Relaxed structures: Ca2FeReO6

Films of Ca2FeReO6 with (010) faces were cut to different thicknesses. Each has the bulk's composition, and bare surfaces. The in-plane lattice was held at the bulk's, and all atoms relaxed.

Ca2FeReO6 (P21/c), spin-polarized, relaxed in PBEsol (doubtful):
{"group": "P2_1/c", "cell": {"a": 5.337, "b": 5.528, "c": 9.285, "beta": 124.86}, "sites": [["Ca", "4e", 0.2346, 0.5553, 0.2482], ["Fe", "2a", 0, 0, 0], ["O", "4e", 0.1638, 0.698, 0.9553], ["O", "4e", 0.2589, 0.212, 0.9522], ["O", "4e", 0.3444, 0.5257, 0.7557], ["Re", "2d", 0.5, 0, 0.5]]}

The (010) surface of Ca2FeReO6 (P21/c), 5.5 Å film, spin-polarized, relaxed in PBEsol:
20
Lattice="5.3368 -0.0005 0 -0.0304 7.6194 0 0 0 18.1095" pbc="T T F"
O 1.515 0.263 6.179
O 4.281 7.427 7
O 0.914 3.687 7.118
Re 2.571 0.031 7.514
Ca 5.292 1.804 7.655
Ca -0.011 5.572 7.773
O 3.004 1.868 7.935
Fe 2.516 3.784 7.885
O 2.476 5.796 7.941
O 1.337 0.243 8.99
O 3.99 4.052 9.119
O 5.16 1.987 10.168
O 0.32 5.678 10.175
Fe 5.169 7.593 10.225
Ca 2.673 1.762 10.337
Ca 2.608 5.614 10.455
Re 5.225 3.84 10.596
O 3.567 7.497 10.991
O 1.627 3.618 11.109
O 4.168 4.073 11.931

The (010) surface of Ca2FeReO6 (P21/c), 8.3 Å film, spin-polarized, relaxed in PBEsol (doubtful):
30
Lattice="5.3368 -0.0005 0 -0.0304 7.6194 0 0 0 20.8743" pbc="T T F"
O 1.634 0.284 6.36
O 1.294 3.601 6.752
O 4.465 7.418 7.197
Ca 0.291 5.466 7.366
Re 2.754 0.04 7.654
Ca 0.154 1.949 7.774
Fe 2.688 3.751 7.88
O 3.19 1.842 8.016
O 2.529 5.803 7.969
O 4.467 4.033 8.659
O 1.672 0.2 9.256
O 1.675 3.666 9.547
O 5.128 1.855 10.316
Fe 0 0 10.437
Re -0.015 3.81 10.437
Ca 2.545 5.726 10.369
Ca 2.761 1.893 10.505
O 0.179 5.764 10.559
O 3.631 3.953 11.328
O 3.635 7.419 11.618
O 0.84 3.586 12.216
O 2.777 1.816 12.905
O 2.116 5.777 12.859
Fe 2.619 3.868 12.994
Ca 5.152 5.67 13.101
Re 2.552 7.579 13.22
Ca 5.015 2.152 13.508
O 0.842 0.201 13.677
O 4.012 4.017 14.122
O 3.672 7.335 14.515

The (010) surface of Ca2FeReO6 (P21/c), 11.1 Å film, spin-polarized, relaxed in PBEsol (doubtful):
40
Lattice="5.3368 -0.0005 0 -0.0304 7.6194 0 0 0 23.6391" pbc="T T F"
O 1.531 0.059 6.201
O 1.057 3.63 6.733
Ca 0.152 5.512 7.333
O 3.056 1.92 7.496
Re 2.601 0.098 7.564
O 4.384 7.431 7.608
Ca 5.323 1.975 7.794
Fe 2.511 3.742 7.79
O 2.365 5.818 7.917
O 4.276 4.071 8.7
O 1.673 0.408 9.158
O 1.594 3.529 9.51
O 4.824 1.87 10.195
Ca 2.563 5.674 10.184
Re 5.234 3.784 10.381
O 0.257 5.736 10.44
Fe 5.28 0.022 10.605
Ca 2.546 1.858 10.784
O 3.687 4.126 11.504
O 3.519 7.306 11.526
O 1.034 0.317 12.135
O 0.866 3.496 12.113
Ca 5.199 5.668 12.855
Fe 2.596 3.832 13.034
O 2.941 1.926 13.2
Re 2.551 7.594 13.258
O 2.14 5.68 13.444
Ca 5.246 1.864 13.455
O 4.247 7.338 14.129
O 4.326 4.217 14.481
O 1.622 0.262 14.939
O 5.049 2.008 15.722
Ca 2.64 5.785 15.845
Fe 5.164 7.552 15.849
O 1.731 3.621 16.031
Re 5.254 3.908 16.075
O 0.372 5.73 16.144
Ca 2.835 1.702 16.306
O 3.71 7.439 16.907
O 4.184 3.868 17.438
